Relaxed structures from a DFT study of Mo on Cu's site in Cu2O (Pn-3m)

They can include metastable forms and reference structures, such as a clean host or a free molecule. Learned potentials proposed many of the starting structures, and made any amorphous part.

A periodic cell (Cu35MoO18, charge -1), relaxed in r2SCAN:
54
Lattice="0 -4.2466 -8.4931 -8.4931 0 4.2466 -4.2466 8.4931 0" pbc="T T T"
O -2.853 0.949 -7.299
Cu -4.367 -2.015 -6.357
Cu -6.368 4.295 -6.44
Cu -1.848 -0.172 -6.294
Cu -3.974 2.004 -6.179
O -5.203 3.225 -5.409
O -9.548 3.263 -5.401
O -0.844 -1.286 -5.253
O -5.371 -0.895 -5.281
Cu -6.467 -2.108 -4.421
Cu -6.303 2.205 -4.353
Cu -8.486 0.023 -4.35
Cu -8.519 4.33 -4.303
Cu -4.23 0.105 -4.216
Cu -10.491 2.12 -4.249
Cu -4.222 4.267 -4.25
Cu -2.049 -2.154 -4.148
O -7.489 -3.347 -3.497
O -7.421 1.151 -3.332
O -3.073 1.02 -3.114
O -7.51 5.36 -3.146
Cu -8.596 -2.363 -2.334
Cu -10.653 4.15 -2.336
Cu -4.165 6.918 -2.306
Cu -6.455 0.055 -2.224
Cu -8.477 2.166 -2.211
Cu -4.325 -2.064 -2.072
Cu -4.129 2.18 -2.137
Cu -6.34 4.336 -2.14
Cu -1.885 -0.008 -1.954
O -9.597 3.192 -1.15
O -5.5 -1.026 -1.098
O -5.125 3.378 -1.133
Cu -6.827 6.8 -0.249
Cu -8.407 0.05 -0.084
Cu -6.227 2.315 -0.108
Cu -8.567 4.286 -0.084
Mo -4.484 8.083 -0.125
Cu -4.373 0.041 -0.043
Cu -2.084 1.954 -0.029
Cu -10.603 2.106 -0.018
Cu -10.75 6.389 0.022
Cu -3.974 4.218 0.065
O -4.978 6.466 0.336
O -7.366 1.266 0.876
O -7.491 5.349 0.937
O -3.357 1.112 1.105
O -11.787 5.36 1.145
Cu -8.52 2.155 2.014
Cu -8.509 6.42 2.028
Cu -6.468 0.093 2.059
Cu -6.45 4.332 2.067
Cu -10.666 4.288 2.162
O -9.578 3.151 3.152

A periodic cell (Cu79MoO40, charge +3, atomic moments summing to 1.7 μB), relaxed in r2SCAN:
120
Lattice="4.2466 8.4931 8.4931 8.4931 -4.2466 8.4931 4.2466 8.4931 -8.4931" pbc="T T T"
Cu 6.368 6.38 -4.277
Cu 6.389 10.61 -4.273
Cu 4.275 8.498 -4.188
O 5.3 5.296 -3.254
O 5.354 9.576 -3.167
Cu 2.161 4.248 -2.178
Cu 6.353 4.226 -2.188
Cu 4.26 6.358 -2.17
Cu 8.461 6.379 -2.167
Cu 6.404 8.494 -2.108
Cu 8.538 10.563 -2.134
Cu 6.404 12.734 -2.149
O 3.263 3.196 -1.152
O 7.443 11.632 -1.111
O 7.446 7.41 -1.047
Cu 4.307 4.246 -0.063
Cu 2.233 2.171 -0.036
Cu 8.489 4.2 -0.041
Cu 6.395 6.326 -0.002
Cu 10.696 6.264 0.019
Cu 4.28 8.482 -0.013
Cu 8.513 8.466 0.006
Cu 6.387 10.591 -0.017
Cu 8.491 12.684 -0.035
Mo 8.571 16.761 0.132
O 1.121 1.18 1.045
O 9.589 5.214 1.038
O 9.518 13.773 1.039
O 5.361 1.044 1.075
O 5.342 5.263 1.061
O 5.343 9.527 1.062
O 9.566 9.53 1.063
Cu 2.156 0.097 2.126
Cu 4.27 2.097 2.111
Cu 8.521 2.077 2.124
Cu 2.146 4.244 2.091
Cu 6.401 4.196 2.117
Cu 10.702 4.191 2.075
Cu 4.266 6.333 2.097
Cu 8.515 6.282 2.095
Cu 12.792 6.453 2.144
Cu 6.39 8.446 2.116
Cu 10.611 8.476 2.144
Cu 8.482 10.566 2.125
Cu 6.379 12.681 2.126
Cu 10.594 12.709 2.093
Cu 8.506 14.861 2.128
O 3.197 3.169 3.147
O 7.45 7.356 3.15
O 11.643 11.618 3.136
O 3.172 -1.035 3.159
O 7.46 3.137 3.184
O 11.723 3.184 3.223
O 11.663 7.414 3.217
O 7.413 11.606 3.198
Cu 4.275 -0.027 4.244
Cu 8.506 -0.029 4.244
Cu 10.622 2.118 4.25
Cu 4.266 4.215 4.218
Cu 8.503 4.214 4.248
Cu 6.386 6.299 4.207
Cu 8.512 8.405 4.219
Cu 4.238 8.456 4.211
Cu 10.6 10.557 4.215
Cu 8.489 12.702 4.205
Cu 12.676 12.727 4.17
Cu 6.416 2.066 4.256
Cu 10.617 6.35 4.284
Cu 12.746 8.483 4.253
Cu 6.356 10.549 4.273
O 13.72 13.809 5.227
O 5.363 0.997 5.319
O 9.548 1.052 5.297
O 5.333 5.26 5.297
O 9.542 5.284 5.322
O 5.295 9.468 5.328
O 9.571 9.465 5.281
O 13.83 9.548 5.29
Cu 4.204 6.329 6.277
Cu 8.546 10.584 6.306
Cu 12.749 10.604 6.337
Cu 14.752 12.7 6.257
Cu 8.501 -2.23 6.42
Cu 6.412 -0.068 6.394
Cu 8.505 2.111 6.378
Cu 6.387 4.192 6.357
Cu 10.627 4.228 6.362
Cu 8.497 6.351 6.398
Cu 12.774 6.382 6.388
Cu 6.321 8.438 6.446
Cu 10.638 8.449 6.379
O 15.865 11.677 7.302
O 7.445 3.161 7.448
O 11.723 3.183 7.402
O 11.663 11.661 7.375
O 7.478 -1.126 7.468
O 7.447 7.417 7.476
O 11.71 7.426 7.463
Cu 14.842 10.584 8.387
Cu 8.531 -0.009 8.482
Cu 6.377 2.091 8.49
Cu 10.664 2.118 8.458
Cu 8.5 4.236 8.497
Cu 6.343 6.369 8.505
Cu 10.631 6.362 8.502
Cu 8.537 8.481 8.516
Cu 12.787 8.49 8.505
Cu 10.638 10.597 8.473
O 9.594 1.067 9.52
O 9.542 5.316 9.55
O 13.869 9.55 9.554
Cu 8.5 2.099 10.577
Cu 10.612 4.234 10.583
Cu 12.771 6.324 10.623
Cu 8.496 6.378 10.623
Cu 10.655 8.458 10.629
O 11.681 3.16 11.624
O 11.713 7.384 11.682
Cu 10.619 2.11 12.69
Cu 10.598 6.351 12.706

A periodic cell (Cu79MoO40, charge +1, atomic moments summing to 1.9 μB), relaxed in r2SCAN:
120
Lattice="4.2466 8.4931 8.4931 8.4931 -4.2466 8.4931 4.2466 8.4931 -8.4931" pbc="T T T"
Cu 6.378 6.392 -4.215
Cu 4.308 8.519 -4.17
Cu 6.429 10.674 -4.238
O 5.365 9.632 -3.163
O 5.321 5.306 -3.147
Cu 6.38 4.231 -2.112
Cu 4.265 6.384 -2.091
Cu 8.502 6.392 -2.103
Cu 6.413 8.561 -2.089
Cu 8.51 10.734 -2.071
O 3.216 3.234 -1.104
O 7.446 7.459 -1.032
O 7.495 11.861 -1.012
Cu 2.157 2.112 -0.107
Cu 8.51 4.176 0.002
Cu 4.286 4.26 -0.006
Cu 10.653 6.181 0.01
Cu 6.401 6.372 0.03
Cu 4.272 8.542 -0.017
Cu 10.609 10.602 0.041
Cu 6.435 10.73 -0.002
Cu 8.507 8.504 0.051
Cu 8.671 12.682 0.166
O 7.718 15.361 0.595
O 1.071 0.97 0.865
O 5.296 1.041 1.043
O 5.369 9.608 1.011
O 9.513 5.241 1.133
O 5.368 5.272 1.091
O 9.572 9.539 1.141
O 9.743 13.697 1.289
Cu 8.548 2.104 2.001
Cu 12.699 6.234 1.97
Cu 2.147 -0.008 2.059
Cu 4.269 2.117 2.131
Cu 2.179 4.213 2.096
Cu 6.42 4.181 2.141
Cu 4.274 6.334 2.124
Cu 10.629 8.425 2.15
Cu 6.357 8.503 2.108
Cu 8.472 10.655 2.128
Cu 8.424 6.316 2.165
Cu 10.59 4.268 2.296
Cu 10.804 12.596 2.281
Cu 8.662 14.738 2.438
O 11.682 7.265 3.12
O 7.395 11.787 3.119
O 3.191 -1.012 3.216
O 7.491 3.086 3.163
O 3.272 3.23 3.209
O 7.312 7.362 3.205
O 11.73 3.198 3.301
O 11.836 11.498 3.322
Cu 8.468 -0.017 4.208
Cu 10.581 6.292 4.242
Cu 8.392 8.422 4.247
Cu 12.727 8.359 4.177
Cu 6.362 10.697 4.182
Cu 8.47 12.794 4.242
Cu 4.255 0.055 4.284
Cu 6.398 2.087 4.261
Cu 10.605 2.141 4.296
Cu 8.491 4.19 4.254
Cu 4.243 4.327 4.348
Cu 6.25 6.363 4.342
Cu 10.638 10.488 4.289
Cu 12.815 12.69 4.333
O 13.757 9.487 5.205
O 5.327 9.596 5.239
O 9.498 1.056 5.291
O 9.474 5.308 5.348
O 9.475 9.475 5.293
O 5.299 1.114 5.38
O 13.837 13.792 5.39
O 5.15 5.446 5.508
Cu 3.917 6.755 6.19
Cu 8.452 -2.149 6.314
Cu 10.617 0.025 6.325
Cu 8.433 2.136 6.34
Cu 8.483 10.619 6.332
Cu 12.736 10.563 6.308
Cu 6.325 -0.017 6.423
Cu 10.571 4.26 6.402
Cu 8.378 6.371 6.386
Cu 12.731 6.4 6.377
Cu 10.54 8.434 6.379
Cu 6.224 8.461 6.396
Cu 14.893 8.588 6.358
Cu 15.075 12.763 6.434
Cu 6.266 4.335 6.478
O 7.389 -1.146 7.438
O 7.373 3.182 7.42
O 11.686 3.219 7.441
O 11.696 11.633 7.395
O 7.321 7.434 7.471
O 11.64 7.422 7.451
Cu 14.677 10.739 7.882
Mo 16.813 12.553 8.325
Cu 12.733 8.525 8.448
Cu 8.493 -0.07 8.451
Cu 10.643 2.103 8.47
Cu 8.464 4.219 8.49
Cu 10.6 6.339 8.517
Cu 8.444 8.474 8.506
Cu 10.627 10.582 8.47
Cu 6.448 6.29 8.629
O 13.87 9.654 9.337
O 9.595 0.976 9.484
O 9.515 5.288 9.569
Cu 14.851 8.579 10.476
Cu 8.572 2.004 10.62
Cu 10.598 4.22 10.604
Cu 12.765 6.379 10.58
Cu 10.599 8.46 10.602
Cu 8.495 6.378 10.657
O 11.686 3.166 11.648
O 11.659 7.385 11.661
Cu 10.605 2.101 12.698
Cu 12.735 4.27 12.693
Cu 10.599 6.343 12.751

A periodic cell (Cu79MoO40, charge -1), relaxed in r2SCAN:
120
Lattice="4.2466 8.4931 8.4931 8.4931 -4.2466 8.4931 4.2466 8.4931 -8.4931" pbc="T T T"
Cu 4.275 8.459 -4.25
Cu 6.409 6.407 -4.233
Cu 6.368 10.629 -4.222
O 5.328 9.529 -3.182
O 5.336 5.361 -3.143
Cu 6.34 4.256 -2.087
Cu 8.538 6.338 -2.072
Cu 4.256 6.41 -2.082
Cu 6.408 8.488 -2.109
Cu 8.498 10.684 -2.052
O 3.122 3.243 -1.036
O 7.473 7.435 -1.037
O 7.522 11.848 -1
Cu 2.037 2.072 -0.112
Cu 6.289 2.109 0.044
Cu 4.207 4.281 0.032
Cu 10.641 6.024 0.017
Cu 6.39 6.381 0.022
Cu 4.275 8.55 -0.008
Cu 10.65 10.573 0.039
Cu 6.439 10.748 0.006
Cu 8.34 4.25 0.089
Cu 8.533 8.473 0.056
Cu 8.748 12.672 0.129
O 7.785 14.95 0.382
O 1.003 0.875 0.848
O 5.365 9.632 1.008
O 5.253 1.048 1.136
O 5.298 5.331 1.079
O 9.622 9.488 1.142
O 9.347 5.307 1.229
O 9.894 13.652 1.232
Cu 12.605 6.139 1.941
Cu 2.116 -0.09 2.002
Cu 8.416 2.113 2.127
Cu 10.607 4.251 2.144
Cu 4.229 6.39 2.141
Cu 6.334 8.553 2.145
Cu 8.556 10.655 2.106
Cu 4.186 2.13 2.165
Cu 6.32 4.249 2.174
Cu 10.685 8.396 2.162
Cu 8.33 6.397 2.268
Cu 10.889 12.571 2.29
Cu 8.793 14.734 2.344
O 11.764 3.15 3.139
O 11.77 7.292 3.145
O 7.496 11.823 3.072
O 3.217 -1.022 3.169
O 3.15 3.228 3.207
O 7.359 3.15 3.232
O 7.277 7.482 3.309
O 11.877 11.493 3.389
Cu 8.483 0.02 4.217
Cu 10.649 2.148 4.197
Cu 10.638 6.297 4.213
Cu 12.768 8.403 4.243
Cu 6.443 10.777 4.154
Cu 8.531 12.827 4.225
Cu 4.247 0.025 4.281
Cu 6.338 2.093 4.337
Cu 8.445 4.227 4.261
Cu 4.176 4.289 4.319
Cu 8.405 8.522 4.317
Cu 6.245 6.37 4.367
Cu 10.663 10.539 4.377
Cu 12.895 12.648 4.396
O 5.4 9.72 5.213
O 9.551 1.11 5.255
O 9.535 5.293 5.297
O 13.758 9.533 5.317
O 5.276 1.047 5.419
O 9.491 9.553 5.385
O 13.902 13.753 5.438
O 5.157 5.347 5.452
Cu 4.293 6.914 6.22
Cu 8.463 -2.15 6.329
Cu 10.613 0.068 6.34
Cu 8.48 2.138 6.346
Cu 6.324 -0.076 6.443
Cu 6.292 4.276 6.44
Cu 10.603 4.252 6.38
Cu 8.508 6.391 6.361
Cu 12.752 6.358 6.357
Cu 6.275 8.528 6.385
Cu 10.576 8.474 6.412
Cu 14.877 8.552 6.4
Cu 12.734 10.612 6.425
Cu 8.437 10.651 6.42
Cu 15.123 12.72 6.566
O 7.415 3.174 7.431
O 11.68 7.406 7.425
O 7.447 7.458 7.407
O 7.354 -1.211 7.466
O 11.677 3.223 7.468
O 11.596 11.647 7.458
Cu 14.433 11.043 8.274
Cu 8.439 -0.098 8.448
Mo 16.77 12.322 8.415
Cu 10.6 2.118 8.476
Cu 8.506 4.219 8.492
Cu 6.503 6.324 8.546
Cu 10.632 6.341 8.503
Cu 8.492 8.489 8.504
Cu 12.707 8.509 8.485
O 9.53 0.987 9.46
O 13.731 9.636 9.488
O 9.574 5.275 9.569
Cu 14.814 8.58 10.54
Cu 10.599 -0.012 10.572
Cu 10.633 4.225 10.645
Cu 8.539 6.367 10.641
Cu 12.763 6.392 10.601
Cu 8.58 1.997 10.668
Cu 10.578 8.472 10.679
O 11.696 3.2 11.733
O 11.666 7.393 11.701
Cu 12.759 4.348 12.745
Cu 10.641 2.15 12.839
Cu 10.634 6.321 12.795

A periodic cell (Cu79MoO40, atomic moments summing to 0.9 μB), relaxed in r2SCAN:
120
Lattice="4.2466 8.4931 8.4931 8.4931 -4.2466 8.4931 4.2466 8.4931 -8.4931" pbc="T T T"
Cu 4.268 8.47 -4.259
Cu 6.4 6.393 -4.247
Cu 6.364 10.622 -4.242
O 5.32 5.332 -3.178
O 5.316 9.541 -3.19
Cu 6.315 4.235 -2.101
Cu 4.246 6.384 -2.115
Cu 8.529 6.35 -2.096
Cu 6.393 8.488 -2.126
Cu 8.496 10.684 -2.068
O 7.448 7.424 -1.054
O 3.099 3.204 -1.035
O 7.511 11.839 -1.013
Cu 2.012 2.028 -0.12
Cu 6.277 2.094 0.036
Cu 4.202 4.24 0.019
Cu 8.409 4.208 0.035
Cu 10.603 6.185 0.003
Cu 6.378 6.355 0.002
Cu 4.27 8.528 -0.026
Cu 8.499 8.48 0.031
Cu 10.637 10.581 0.022
Cu 6.437 10.721 -0.013
Cu 8.736 12.654 0.123
O 7.755 14.919 0.371
O 0.937 0.861 0.841
O 5.361 9.607 0.992
O 5.234 1.018 1.106
O 5.313 5.281 1.058
O 9.444 5.275 1.147
O 9.592 9.502 1.108
O 9.867 13.633 1.244
Cu 2.079 -0.067 2.006
Cu 12.666 6.195 1.975
Cu 8.422 2.098 2.118
Cu 2.116 4.216 2.091
Cu 10.616 4.235 2.134
Cu 4.242 6.341 2.118
Cu 10.651 8.406 2.135
Cu 6.349 8.512 2.099
Cu 8.517 10.641 2.089
Cu 4.199 2.111 2.16
Cu 6.343 4.22 2.159
Cu 8.392 6.342 2.204
Cu 10.882 12.564 2.301
Cu 8.773 14.728 2.348
O 11.748 3.155 3.138
O 11.742 7.306 3.135
O 7.455 11.793 3.069
O 3.188 -1.013 3.158
O 3.174 3.215 3.211
O 7.397 3.153 3.234
O 7.301 7.408 3.231
O 11.865 11.478 3.395
Cu 6.406 10.731 4.14
Cu 8.485 0.011 4.204
Cu 10.642 2.139 4.202
Cu 10.628 6.322 4.231
Cu 12.754 8.406 4.226
Cu 8.492 12.807 4.207
Cu 4.232 0.025 4.265
Cu 6.345 2.099 4.318
Cu 8.474 4.228 4.273
Cu 4.198 4.282 4.322
Cu 6.251 6.359 4.336
Cu 8.385 8.476 4.263
Cu 10.633 10.508 4.348
Cu 12.867 12.663 4.386
O 5.357 9.656 5.187
O 9.544 1.095 5.258
O 9.534 5.314 5.32
O 9.438 9.532 5.339
O 13.743 9.528 5.309
O 5.271 1.052 5.39
O 5.169 5.362 5.449
O 13.895 13.767 5.416
Cu 4.205 6.88 6.175
Cu 8.468 -2.164 6.313
Cu 10.583 0.025 6.341
Cu 8.482 2.136 6.347
Cu 12.725 6.361 6.343
Cu 6.257 8.489 6.344
Cu 6.331 -0.059 6.413
Cu 10.599 4.247 6.383
Cu 6.295 4.278 6.439
Cu 8.451 6.379 6.367
Cu 10.523 8.46 6.373
Cu 14.866 8.563 6.405
Cu 8.409 10.632 6.396
Cu 12.676 10.589 6.388
Cu 15.061 12.721 6.564
O 7.385 -1.178 7.434
O 7.421 3.18 7.431
O 11.678 3.196 7.446
O 7.366 7.437 7.416
O 11.635 7.407 7.395
O 11.583 11.639 7.452
Cu 14.429 10.899 8.146
Cu 8.453 -0.074 8.447
Mo 16.742 12.287 8.392
Cu 10.616 2.1 8.478
Cu 8.51 4.216 8.502
Cu 10.619 6.339 8.496
Cu 8.432 8.475 8.499
Cu 12.669 8.491 8.467
Cu 6.504 6.283 8.576
O 9.545 0.984 9.479
O 13.711 9.608 9.467
O 9.569 5.282 9.58
Cu 14.774 8.546 10.535
Cu 10.632 4.212 10.633
Cu 8.524 6.37 10.65
Cu 12.769 6.382 10.58
Cu 10.578 8.457 10.643
Cu 8.567 1.988 10.67
O 11.684 3.15 11.695
O 11.672 7.39 11.676
Cu 12.75 4.3 12.679
Cu 10.632 2.113 12.809
Cu 10.63 6.331 12.771

A periodic cell (Cu79MoO40, charge +2, atomic moments summing to 2.7 μB), relaxed in r2SCAN:
120
Lattice="4.2466 8.4931 8.4931 8.4931 -4.2466 8.4931 4.2466 8.4931 -8.4931" pbc="T T T"
Cu 6.361 6.382 -4.261
Cu 6.382 10.608 -4.281
Cu 4.262 8.506 -4.187
O 5.289 5.304 -3.236
O 5.342 9.584 -3.17
Cu 6.354 4.235 -2.181
Cu 2.148 4.257 -2.167
Cu 4.254 6.371 -2.152
Cu 8.455 6.383 -2.154
Cu 6.399 12.734 -2.153
Cu 6.391 8.502 -2.11
Cu 8.529 10.569 -2.143
O 3.258 3.214 -1.143
O 7.442 11.639 -1.112
O 7.433 7.422 -1.046
Cu 2.229 2.179 -0.04
Cu 8.481 4.197 -0.042
Cu 4.296 4.259 -0.045
Cu 6.38 6.346 0.004
Cu 10.688 6.255 0.019
Cu 4.269 8.493 -0.012
Cu 8.497 8.479 0.007
Cu 6.385 10.599 -0.02
Cu 10.619 10.587 0.005
Cu 8.492 12.686 -0.032
Mo 8.454 16.815 0.186
O 1.145 1.173 1.048
O 9.571 5.216 1.04
O 9.504 13.783 1.048
O 5.36 1.053 1.066
O 5.339 5.275 1.07
O 5.334 9.54 1.057
O 9.553 9.537 1.069
Cu 2.165 0.087 2.141
Cu 4.275 2.11 2.105
Cu 8.523 2.094 2.113
Cu 2.137 4.249 2.089
Cu 6.401 4.204 2.118
Cu 10.678 4.199 2.092
Cu 4.259 6.347 2.101
Cu 8.509 6.292 2.101
Cu 12.802 6.447 2.138
Cu 6.382 8.464 2.115
Cu 10.606 8.48 2.14
Cu 8.476 10.588 2.127
Cu 6.378 12.71 2.119
Cu 10.592 12.732 2.104
Cu 8.486 14.866 2.133
O 3.187 3.169 3.14
O 7.453 7.383 3.147
O 3.172 -1.041 3.179
O 7.464 3.146 3.181
O 11.706 3.19 3.233
O 11.661 7.411 3.201
O 7.401 11.629 3.199
O 11.645 11.649 3.153
Cu 4.274 -0.02 4.247
Cu 8.497 -0.023 4.243
Cu 6.414 2.075 4.25
Cu 4.269 4.206 4.205
Cu 8.504 4.224 4.248
Cu 6.4 6.311 4.2
Cu 8.503 8.439 4.219
Cu 4.242 8.466 4.22
Cu 12.739 8.483 4.241
Cu 10.6 10.575 4.22
Cu 8.473 12.717 4.221
Cu 12.689 12.742 4.194
Cu 10.604 2.125 4.259
Cu 10.61 6.356 4.276
Cu 6.352 10.558 4.273
O 5.364 1.006 5.317
O 9.534 1.055 5.303
O 5.359 5.24 5.266
O 9.531 5.303 5.324
O 5.289 9.487 5.337
O 9.566 9.487 5.286
O 13.829 9.544 5.279
O 13.735 13.819 5.255
Cu 4.253 6.311 6.256
Cu 8.54 10.603 6.316
Cu 12.756 10.598 6.335
Cu 14.774 12.707 6.272
Cu 8.496 -2.217 6.44
Cu 6.404 -0.059 6.4
Cu 8.498 2.119 6.385
Cu 6.398 4.188 6.353
Cu 10.616 4.244 6.365
Cu 8.477 6.365 6.401
Cu 12.763 6.387 6.389
Cu 10.628 8.459 6.378
Cu 6.308 8.449 6.455
O 15.901 11.649 7.265
O 11.706 3.197 7.407
O 11.668 11.659 7.366
O 7.464 -1.115 7.482
O 7.443 3.168 7.463
O 7.427 7.426 7.488
O 11.703 7.438 7.463
Cu 14.867 10.589 8.373
Cu 8.519 0.004 8.493
Cu 10.647 2.14 8.472
Cu 8.503 4.24 8.507
Cu 6.303 6.405 8.52
Cu 10.628 6.371 8.503
Cu 8.53 8.493 8.51
Cu 12.789 8.502 8.499
Cu 10.64 10.603 8.467
O 9.581 1.082 9.532
O 13.872 9.573 9.538
O 9.541 5.327 9.556
Cu 8.5 2.127 10.593
Cu 10.609 4.243 10.59
Cu 12.765 6.338 10.618
Cu 8.486 6.383 10.623
Cu 10.657 8.474 10.623
O 11.681 3.175 11.633
O 11.704 7.393 11.68
Cu 10.615 2.115 12.684
Cu 10.596 6.364 12.719

A periodic cell (Cu35MoO18, charge +3, net moment 2 μB), relaxed in HSE06:
54
Lattice="0 -4.2466 -8.4931 -8.4931 0 4.2466 -4.2466 8.4931 0" pbc="T T T"
Mo -4.242 4.071 -8.317
O -3.233 1.101 -7.476
Cu -4.201 -2.167 -6.464
Cu -2.152 0.03 -6.419
Cu -4.242 2.175 -6.388
Cu -6.3 4.219 -6.42
O -1.084 -1.064 -5.387
O -5.22 -1.035 -5.433
O -5.239 3.253 -5.294
O -9.543 3.237 -5.225
Cu -2.083 -2.097 -4.252
Cu -6.256 -2.043 -4.3
Cu -4.234 0.057 -4.338
Cu -8.478 0.009 -4.232
Cu -10.663 2.196 -4.226
Cu -6.346 2.193 -4.249
Cu -8.44 4.299 -4.189
Cu -4.172 4.277 -4.181
O -7.366 -3.137 -3.268
O -7.441 1.127 -3.219
O -3.244 1.125 -3.226
O -7.348 5.351 -3.146
Cu -8.442 -2.081 -2.173
Cu -4.245 -2.106 -2.158
Cu -6.425 0.008 -2.18
Cu -2.2 0.008 -2.212
Cu -8.489 2.145 -2.11
Cu -4.306 2.134 -2.12
Cu -10.569 4.304 -2.129
Cu -6.344 4.26 -2.06
Cu -4.241 6.365 -2.113
O -5.393 -1.104 -1.142
O -9.553 3.209 -1.055
O -5.345 7.481 -1.103
O -5.364 3.131 -1
Cu -4.292 -0.081 -0.078
Cu -8.534 -0.037 -0.027
Cu -2.058 1.977 0.015
Cu -10.634 2.165 -0.007
Cu -4.29 4.221 0.004
Cu -8.498 4.272 0.025
Cu -10.624 6.325 -0.018
Cu -6.413 6.386 -0.026
Cu -6.427 2.051 0.051
O -3.182 0.929 1.005
O -7.483 0.962 1.111
O -7.455 5.357 1.093
O -11.593 5.3 1.156
Cu -6.351 4.273 2.083
Cu -6.429 -0.027 2.223
Cu -8.492 2.012 2.213
Cu -10.549 4.184 2.192
Cu -8.511 6.393 2.191
O -9.511 3.1 3.271

A periodic cell (Cu35MoO18, charge +2, net moment 3 μB), relaxed in HSE06:
54
Lattice="0 -4.2466 -8.4931 -8.4931 0 4.2466 -4.2466 8.4931 0" pbc="T T T"
Mo -4.321 4.105 -8.296
O -3.233 1.089 -7.463
Cu -4.21 -2.152 -6.44
Cu -2.15 0.031 -6.404
Cu -4.253 2.15 -6.372
Cu -6.331 4.213 -6.388
O -5.241 -1.026 -5.419
O -1.083 -1.047 -5.364
O -5.265 3.225 -5.286
O -9.561 3.211 -5.236
Cu -6.264 -2.052 -4.293
Cu -2.097 -2.105 -4.266
Cu -4.241 0.049 -4.317
Cu -8.488 0.004 -4.227
Cu -10.674 2.187 -4.22
Cu -6.367 2.172 -4.239
Cu -8.458 4.275 -4.205
Cu -4.177 4.254 -4.204
O -7.344 -3.105 -3.219
O -7.452 1.114 -3.201
O -3.241 1.127 -3.22
O -7.366 5.333 -3.171
Cu -4.231 -2.102 -2.163
Cu -6.406 0.019 -2.163
Cu -2.2 0.006 -2.212
Cu -4.225 6.326 -2.19
Cu -8.427 -2.052 -2.136
Cu -8.494 2.148 -2.103
Cu -4.303 2.138 -2.12
Cu -6.359 4.248 -2.083
Cu -10.562 4.319 -2.098
O -5.336 7.422 -1.192
O -5.356 -1.082 -1.132
O -5.362 3.142 -1.011
O -9.542 3.214 -1.04
Cu -4.276 -0.059 -0.059
Cu -6.389 6.37 -0.079
Cu -8.518 -0.022 -0.019
Cu -2.067 1.987 0.026
Cu -6.416 2.068 0.048
Cu -10.626 2.165 0
Cu -4.285 4.225 0
Cu -8.48 4.287 0.019
Cu -10.59 6.332 -0.026
O -3.183 0.952 1.034
O -7.468 0.986 1.11
O -11.566 5.268 1.105
O -7.432 5.38 1.075
Cu -6.357 4.285 2.082
Cu -6.429 -0.026 2.218
Cu -8.493 2.026 2.21
Cu -10.545 4.175 2.177
Cu -8.51 6.391 2.175
O -9.523 3.101 3.27

A periodic cell (Cu35MoO18, charge +1, net moment 2 μB), relaxed in HSE06:
54
Lattice="0 -4.2466 -8.4931 -8.4931 0 4.2466 -4.2466 8.4931 0" pbc="T T T"
O -3.005 0.972 -7.313
Cu -4.253 -2.067 -6.426
Cu -1.956 -0.125 -6.317
Cu -6.358 4.293 -6.301
Cu -4.049 2.035 -6.119
O -5.297 -0.917 -5.418
O -9.62 3.152 -5.389
O -0.911 -1.211 -5.282
O -5.204 3.278 -5.258
Cu -6.355 -2.048 -4.426
Cu -8.477 0.01 -4.31
Cu -4.232 0.078 -4.267
Cu -6.316 2.197 -4.267
Cu -8.564 4.231 -4.327
Cu -2.11 -2.155 -4.243
Cu -10.548 2.056 -4.226
Cu -4.197 4.343 -4.144
O -7.429 -3.233 -3.462
O -7.423 1.111 -3.265
O -7.52 5.301 -3.25
O -3.149 1.067 -3.138
Cu -10.623 4.239 -2.257
Cu -4.522 6.708 -2.299
Cu -8.435 -2.218 -2.248
Cu -4.33 -2.125 -2.189
Cu -6.392 0.02 -2.2
Cu -8.49 2.149 -2.166
Cu -6.364 4.342 -2.161
Cu -1.909 0.004 -2.135
Cu -4.201 2.2 -2.132
O -5.386 -1.076 -1.112
O -9.586 3.206 -1.112
O -5.238 3.332 -1.099
Cu -6.611 6.497 -0.608
Mo -4.457 8.346 -0.174
Cu -8.427 0.014 -0.054
Cu -4.263 -0.046 -0.059
Cu -6.3 2.23 -0.066
Cu -8.522 4.299 -0.074
Cu -2.103 2.006 -0.026
Cu -10.615 2.143 0.006
Cu -10.677 6.394 0.034
Cu -4.106 4.235 0.056
O -4.972 6.852 0.457
O -7.43 5.424 0.877
O -7.385 1.152 0.97
O -3.226 1.008 1.063
O -11.734 5.451 1.22
Cu -8.495 2.153 2.044
Cu -6.379 4.379 1.983
Cu -8.521 6.382 2.007
Cu -6.46 -0.013 2.073
Cu -10.655 4.297 2.196
O -9.563 3.135 3.176

A periodic cell (Cu35MoO18, net moment 1 μB), relaxed in HSE06:
54
Lattice="0 -4.2466 -8.4931 -8.4931 0 4.2466 -4.2466 8.4931 0" pbc="T T T"
O -2.882 0.948 -7.302
Cu -4.298 -2.052 -6.377
Cu -6.37 4.274 -6.41
Cu -1.871 -0.157 -6.29
Cu -3.996 2.025 -6.184
O -5.219 3.239 -5.38
O -9.609 3.252 -5.361
O -5.35 -0.943 -5.339
O -0.855 -1.248 -5.24
Cu -6.443 -2.11 -4.414
Cu -8.475 0.031 -4.324
Cu -4.236 0.061 -4.252
Cu -6.314 2.202 -4.33
Cu -8.546 4.306 -4.284
Cu -2.062 -2.148 -4.175
Cu -10.508 2.099 -4.224
Cu -4.221 4.291 -4.247
O -7.522 -3.318 -3.489
O -7.42 1.154 -3.293
O -3.116 1.03 -3.159
O -7.496 5.342 -3.176
Cu -8.476 -2.282 -2.259
Cu -10.671 4.209 -2.294
Cu -4.228 6.828 -2.307
Cu -6.415 0.06 -2.216
Cu -8.484 2.181 -2.184
Cu -4.15 2.179 -2.154
Cu -4.334 -2.08 -2.148
Cu -6.327 4.351 -2.135
Cu -1.938 0.016 -2.003
O -5.43 -1.03 -1.113
O -9.611 3.211 -1.142
O -5.148 3.349 -1.127
Cu -6.825 6.669 -0.326
Cu -4.329 0.029 -0.052
Cu -8.395 0.052 -0.073
Cu -6.256 2.294 -0.109
Cu -8.579 4.283 -0.06
Mo -4.497 8.126 -0.123
Cu -2.122 2.044 -0.024
Cu -10.601 2.119 -0.014
Cu -4.004 4.229 0.05
Cu -10.695 6.385 -0.001
O -4.969 6.522 0.298
O -7.367 1.241 0.908
O -7.536 5.358 0.983
O -3.272 1.068 1.077
O -11.738 5.366 1.12
Cu -6.439 0.074 2.043
Cu -8.498 2.174 2.029
Cu -6.436 4.339 2.06
Cu -8.566 6.41 2.069
Cu -10.645 4.282 2.151
O -9.559 3.157 3.169
